Relaxed structures: Zr8Al4CN3

In Zr8Al4CN3, one Al atom in 12 (site 2 of 2) was replaced by Si or Pb. All runs used one cell of 48 atoms, in which the atoms and the lattice relaxed.

Zr8Al4CN3 (P-3m1), relaxed in PBEsol:
{"group": "P-3m1", "cell": {"a": 3.241, "c": 28.654}, "sites": [["Al", "2d", "1/3", "2/3", 0.1242], ["Al", "2d", "1/3", "2/3", 0.6269], ["C", "1b", 0, 0, 0.5], ["N", "1a", 0, 0, 0], ["N", "2c", 0, 0, 0.2486], ["Zr", "2d", "1/3", "2/3", 0.292], ["Zr", "2d", "1/3", "2/3", 0.4556], ["Zr", "2d", "1/3", "2/3", 0.7954], ["Zr", "2d", "1/3", "2/3", 0.9561]]}

Zr8Al4CN3 (P-3m1), relaxed in HSE06:
{"group": "P-3m1", "cell": {"a": 3.254, "c": 28.722}, "sites": [["Al", "2d", "1/3", "2/3", 0.1241], ["Al", "2d", "1/3", "2/3", 0.627], ["C", "1b", 0, 0, 0.5], ["N", "1a", 0, 0, 0], ["N", "2c", 0, 0, 0.2487], ["Zr", "2d", "1/3", "2/3", 0.2919], ["Zr", "2d", "1/3", "2/3", 0.4558], ["Zr", "2d", "1/3", "2/3", 0.7956], ["Zr", "2d", "1/3", "2/3", 0.956]]}

Si substituting for Al (site 2 of 2) in Zr8Al4CN3 (P-3m1), 1 in 12, relaxed in r2SCAN:
{"group": "P31m", "cell": {"a": 5.654, "c": 28.689}, "sites": [["Al", "1a", 0, 0, 0.6269], ["Al", "2b", "1/3", "2/3", 0.1242], ["Al", "2b", "1/3", "2/3", 0.6269], ["Al", "3c", 0, 0.6649, 0.3716], ["Al", "3c", 0, 0.6658, 0.8773], ["C", "3c", 0, 0.3332, 0.4993], ["N", "3c", 0, 0.3332, 0.752], ["N", "3c", 0, 0.3347, 0.2468], ["N", "3c", 0, 0.3348, 0.0019], ["Si", "1a", 0, 0, 0.1241], ["Zr", "1a", 0, 0, 0.2907], ["Zr", "1a", 0, 0, 0.4546], ["Zr", "1a", 0, 0, 0.7967], ["Zr", "1a", 0, 0, 0.9574], ["Zr", "2b", "1/3", "2/3", 0.2903], ["Zr", "2b", "1/3", "2/3", 0.4547], ["Zr", "2b", "1/3", "2/3", 0.7966], ["Zr", "2b", "1/3", "2/3", 0.9578], ["Zr", "3c", 0, 0.6667, 0.544], ["Zr", "3c", 0, 0.6668, 0.7082], ["Zr", "3c", 0, 0.6707, 0.0467], ["Zr", "3c", 0, 0.6707, 0.2018]]}

Si substituting for Al (site 2 of 2) in Zr8Al4CN3 (P-3m1), 1 in 12, relaxed in PBEsol:
{"group": "P31m", "cell": {"a": 5.611, "c": 28.529}, "sites": [["Al", "1a", 0, 0, 0.3731], ["Al", "2b", "1/3", "2/3", 0.3731], ["Al", "2b", "1/3", "2/3", 0.8758], ["Al", "3c", 0, 0.3341, 0.1227], ["Al", "3c", 0, 0.3351, 0.6283], ["C", "3c", 0, 0.6668, 0.5007], ["N", "3c", 0, 0.6653, 0.9981], ["N", "3c", 0, 0.6655, 0.7532], ["N", "3c", 0, 0.6668, 0.248], ["Si", "1a", 0, 0, 0.8759], ["Zr", "1a", 0, 0, 0.0422], ["Zr", "1a", 0, 0, 0.2036], ["Zr", "1a", 0, 0, 0.5453], ["Zr", "1a", 0, 0, 0.7096], ["Zr", "2b", "1/3", "2/3", 0.0419], ["Zr", "2b", "1/3", "2/3", 0.2037], ["Zr", "2b", "1/3", "2/3", 0.5452], ["Zr", "2b", "1/3", "2/3", 0.7099], ["Zr", "3c", 0, 0.3294, 0.7979], ["Zr", "3c", 0, 0.3295, 0.9537], ["Zr", "3c", 0, 0.3333, 0.2916], ["Zr", "3c", 0, 0.3333, 0.4561]]}

Si substituting for Al (site 2 of 2) in Zr8Al4CN3 (P-3m1), 1 in 12, relaxed in HSE06:
{"group": "P31m", "cell": {"a": 5.634, "c": 28.582}, "sites": [["Al", "1a", 0, 0, 0.627], ["Al", "2b", "1/3", "2/3", 0.1241], ["Al", "2b", "1/3", "2/3", 0.627], ["Al", "3c", 0, 0.6653, 0.3715], ["Al", "3c", 0, 0.666, 0.8774], ["C", "3c", 0, 0.3333, 0.4993], ["N", "3c", 0, 0.3332, 0.752], ["N", "3c", 0, 0.3347, 0.0019], ["N", "3c", 0, 0.3347, 0.2468], ["Si", "1a", 0, 0, 0.124], ["Zr", "1a", 0, 0, 0.2903], ["Zr", "1a", 0, 0, 0.4548], ["Zr", "1a", 0, 0, 0.7967], ["Zr", "1a", 0, 0, 0.9576], ["Zr", "2b", "1/3", "2/3", 0.2899], ["Zr", "2b", "1/3", "2/3", 0.4549], ["Zr", "2b", "1/3", "2/3", 0.7965], ["Zr", "2b", "1/3", "2/3", 0.9581], ["Zr", "3c", 0, 0.6667, 0.5438], ["Zr", "3c", 0, 0.6668, 0.7085], ["Zr", "3c", 0, 0.6706, 0.0465], ["Zr", "3c", 0, 0.6708, 0.2019]]}

Pb substituting for Al (site 2 of 2) in Zr8Al4CN3 (P-3m1), 1 in 12, relaxed in r2SCAN:
{"group": "P31m", "cell": {"a": 5.661, "c": 28.962}, "sites": [["Al", "1a", 0, 0, 0.373], ["Al", "2b", "1/3", "2/3", 0.373], ["Al", "2b", "1/3", "2/3", 0.8759], ["Al", "3c", 0, 0.3322, 0.6257], ["Al", "3c", 0, 0.3328, 0.1254], ["C", "3c", 0, 0.6666, 0.4993], ["N", "3c", 0, 0.6667, 0.2493], ["N", "3c", 0, 0.667, 0.7494], ["N", "3c", 0, 0.6671, 0.0019], ["Pb", "1a", 0, 0, 0.8759], ["Zr", "1a", 0, 0, 0.0456], ["Zr", "1a", 0, 0, 0.2051], ["Zr", "1a", 0, 0, 0.5435], ["Zr", "1a", 0, 0, 0.7064], ["Zr", "2b", "1/3", "2/3", 0.0459], ["Zr", "2b", "1/3", "2/3", 0.205], ["Zr", "2b", "1/3", "2/3", 0.5436], ["Zr", "2b", "1/3", "2/3", 0.706], ["Zr", "3c", 0, 0.3333, 0.2926], ["Zr", "3c", 0, 0.3333, 0.4551], ["Zr", "3c", 0, 0.3373, 0.7938], ["Zr", "3c", 0, 0.3375, 0.958]]}

Pb substituting for Al (site 2 of 2) in Zr8Al4CN3 (P-3m1), 1 in 12, relaxed in PBEsol:
{"group": "P31m", "cell": {"a": 5.618, "c": 28.794}, "sites": [["Al", "1a", 0, 0, 0.3731], ["Al", "2b", "1/3", "2/3", 0.3731], ["Al", "2b", "1/3", "2/3", 0.8759], ["Al", "3c", 0, 0.3326, 0.6257], ["Al", "3c", 0, 0.3334, 0.1254], ["C", "3c", 0, 0.6666, 0.4993], ["N", "3c", 0, 0.6667, 0.2492], ["N", "3c", 0, 0.6671, 0.7495], ["N", "3c", 0, 0.6671, 0.0019], ["Pb", "1a", 0, 0, 0.8759], ["Zr", "1a", 0, 0, 0.0454], ["Zr", "1a", 0, 0, 0.2053], ["Zr", "1a", 0, 0, 0.5435], ["Zr", "1a", 0, 0, 0.7066], ["Zr", "2b", "1/3", "2/3", 0.0455], ["Zr", "2b", "1/3", "2/3", 0.2054], ["Zr", "2b", "1/3", "2/3", 0.5435], ["Zr", "2b", "1/3", "2/3", 0.7063], ["Zr", "3c", 0, 0.3333, 0.2923], ["Zr", "3c", 0, 0.3333, 0.4552], ["Zr", "3c", 0, 0.3367, 0.7935], ["Zr", "3c", 0, 0.3369, 0.9582]]}

Pb substituting for Al (site 2 of 2) in Zr8Al4CN3 (P-3m1), 1 in 12, relaxed in HSE06:
{"group": "P31m", "cell": {"a": 5.641, "c": 28.86}, "sites": [["Al", "1a", 0, 0, 0.3729], ["Al", "2b", "1/3", "2/3", 0.3729], ["Al", "2b", "1/3", "2/3", 0.8761], ["Al", "3c", 0, 0.3322, 0.6258], ["Al", "3c", 0, 0.3334, 0.1253], ["C", "3c", 0, 0.6666, 0.4993], ["N", "3c", 0, 0.6667, 0.2492], ["N", "3c", 0, 0.6669, 0.7495], ["N", "3c", 0, 0.667, 0.0019], ["Pb", "1a", 0, 0, 0.8761], ["Zr", "1a", 0, 0, 0.0455], ["Zr", "1a", 0, 0, 0.205], ["Zr", "1a", 0, 0, 0.5433], ["Zr", "1a", 0, 0, 0.7067], ["Zr", "2b", "1/3", "2/3", 0.0457], ["Zr", "2b", "1/3", "2/3", 0.2051], ["Zr", "2b", "1/3", "2/3", 0.5434], ["Zr", "2b", "1/3", "2/3", 0.7064], ["Zr", "3c", 0, 0.3333, 0.2922], ["Zr", "3c", 0, 0.3333, 0.4553], ["Zr", "3c", 0, 0.3368, 0.7938], ["Zr", "3c", 0, 0.3371, 0.9583]]}
